Relaxed structures: Fe4RhCo3

One point defect at a time was put into Fe4RhCo3: Co vacancy (site 3 of 3); Rh vacancy. The perfect cell has 32 atoms. Its lattice was held, and the atoms relaxed.

A neutral Co vacancy (site 3 of 3) in Fe4RhCo3 (P4/mmm), 32-atom cell, spin-polarized, relaxed in PBEsol:
{"group": "I4/mmm", "cell": {"a": 8.027, "c": 11.458}, "sites": [["Co", "2b", 0, 0, 0.5], ["Co", "4c", 0, 0.5, 0], ["Co", "4d", 0, 0.5, 0.25], ["Co", "4e", 0, 0, 0.2531], ["Co", "8f", 0.25, 0.25, 0.25], ["Fe", "16n", 0, 0.2425, 0.1269], ["Fe", "16n", 0, 0.2518, 0.369], ["Rh", "8h", 0.2475, 0.2475, 0.5]]}

A neutral Rh vacancy in Fe4RhCo3 (P4/mmm), 32-atom cell, spin-polarized, relaxed in PBEsol:
{"group": "I4/mmm", "cell": {"a": 8.027, "c": 11.458}, "sites": [["Co", "4d", 0, 0.5, 0.25], ["Co", "4e", 0, 0, 0.2468], ["Co", "8f", 0.25, 0.25, 0.25], ["Co", "8h", 0.2465, 0.2465, 0], ["Fe", "16n", 0, 0.2349, 0.3784], ["Fe", "16n", 0, 0.2524, 0.1317], ["Rh", "2a", 0, 0, 0], ["Rh", "4c", 0, 0.5, 0]]}
